Triclinic LaLuTa2O8 from first principles

LaLuTa2O8 was derived from LuTaO4 (C2/c) by making a 2 + 2 superlattice of Lu and La (001) planes (on the ordered crystal's own axes).

Structure relaxed by PBE in the program VASP. Also run on that structure: the hybrid HSE06@PBE (GPAW). Relaxed separately: the machine-learned potential SevenNet-0.

Computing times, on virtual CPUs of a shared server
Method | k-points | One run
PBE (VASP) | 4×4×3 | not given
HSE06@PBE (GPAW) | 2×2×2 | 8.1 min on 8 CPUs
SevenNet-0 | n/a | 1 s on 1 CPU
One run is the wall time to compute the 24-atom cell from scratch, at fixed geometry with those k-points, plus any analysis of its bands, orbitals and charges, which differs between methods.

PBE (VASP): With the Lu_3 pseudopotential, Lu's bonds to O and F come out up to about 1% shorter than in all-electron runs with the same functional, and volumes up to 4% smaller.

The crystal is triclinic, P-1 (No. 2), with a = 6.639 Å, b = 6.641 Å, c = 7.829 Å, α = 92.4°, β = 91.4°, γ = 115.0°. Its sites are O 2i (0.443, 0.369, 0.139), 2i (0.098, 0.157, 0.344), 2i (0.119, 0.168, 0.900), 2i (0.407, 0.331, 0.605), 2i (0.603, 0.027, 0.683), 2i (0.133, 0.538, 0.157), 2i (0.216, 0.638, 0.592), 2i (0.715, 0.127, 0.070); La 2i (0.011, 0.746, 0.372); Lu 2i (0.496, 0.757, 0.121); Ta 2i (0.478, 0.279, 0.367), 2i (0.021, 0.228, 0.119). La has 8 O at 2.38 to 2.61 Å; Lu has 8 O at 2.26 to 2.46 Å.

Property | Method and value
Band gap (eV) | PBE gives 4.07, HSE06@PBE gives 5.96
Formation energy (eV/atom) | PBE gives −3.260, SevenNet-0 gives −3.292
Volume per atom (Å³) | PBE gives 13.00, SevenNet-0 gives 13.02
Bulk modulus (GPa) | SevenNet-0 gives 137

In PBE the gap is indirect; the valence edge is mainly O p; the conduction edge is mainly Ta d.

At 0 K, SevenNet-0 finds no imaginary vibration at the zone centre.